Cubic Li2GaInI6 from first principles

This crystal was modelled from Li2ScInI6 (Fm-3m; itself made from K2ScInI6 by substitution) by replacing Sc by Ga.

PBE: plane-wave DFT (VASP), gave the structure
PET-OMat-S: machine-learned potential, relaxed for itself

Computing times, on virtual CPUs of a shared server
Method | k-points | One run
PBE (VASP) | 4×4×4 | 2.6 min on 2 CPUs
PET-OMat-S | n/a | 1.6 s on 1 CPU
One run is the wall time to compute the 10-atom cell from scratch, at fixed geometry with those k-points, plus any analysis of its bands, orbitals and charges, which differs between methods.

A machine-learned potential finds that this structure, once disturbed, distorts and gains at least 267 meV per atom. The formation energy's elemental references include the I2 molecule.

Cubic, Fm-3m (No. 225), with a = 11.906 Å
Li 8c (1/4, 1/4, 1/4)
Ga 4a (0, 0, 0)
In 4b (0, 0, 1/2)
I 24e (0, 0, 0.2504)

In has 6 I at 2.97 Å; Ga has 6 I at 2.98 Å.

Method | Formation energy (eV/atom) | Volume per atom (Å³)
PBE | −0.594 | 42.20
PET-OMat-S | −0.603 | 42.11

It has no band gap in PBE.

At 0 K, PET-OMat-S finds it unstable, with imaginary vibration at the zone centre (down to 129i cm⁻¹).